Monoclinic AlBiS2 from first principles

The starting structure is a calculated one from the Alexandria database (agm003033906).

r2SCAN: meta-GGA DFT (our DFT code), gave the structure
PBEsol: plane-wave DFT (our DFT code), relaxed for itself
PET-OMat-S: machine-learned potential, relaxed for itself

Computing times, on virtual CPUs of a shared AMD EPYC server
Method | k-points | One run
r2SCAN (our DFT code) | 4×10×6 | 64 s on 1 CPU
r2SCAN (VASP) | 4×10×6 | not given
PBEsol (our DFT code) | 4×10×6 | 33 s on 1 CPU
TASK (VASP) | 4×10×6 | not given
r2SCAN+SOC (our DFT code) | 4×10×6 | 75 s on 2 CPUs
HSE06 (our DFT code) | 4×10×6 | 79 s on 4 CPUs
PET-OMat-S | n/a | under 1 s on 1 CPU
One run is the wall time to compute the 8-atom cell from scratch, at fixed geometry with those k-points, plus any analysis of its bands, orbitals and charges, which differs between methods.

The formation energy's elemental references include the S8 molecule. The density of states is a broadened average over interpolated bands, and can be 20% or more from the value at the Fermi level itself.

The crystal is monoclinic, P2/c (No. 13), with a = 8.429 Å, b = 3.518 Å, c = 6.119 Å, β = 103.7°. Its sites are Al 2f (1/2, 0.249, 3/4); S 4g (0.342, 0.248, 0.365); Bi 2e (0, 0.206, 1/4).

Method | Formation energy (eV/atom) | Volume per atom (Å³) | Bulk modulus (GPa) | Density of states at E_F (states/eV per atom)
r2SCAN | −0.894 | 22.03 | n/a | 0.10
PBEsol | −0.818 | 21.62 | n/a | 0.11
PET-OMat-S | −0.741 | 22.42 | 69 | n/a

It has no band gap in r2SCAN, and the states at the Fermi level are mainly Bi p. It has none in HSE06 either.

At 0 K, PET-OMat-S finds no imaginary vibration in a supercell of 32 atoms.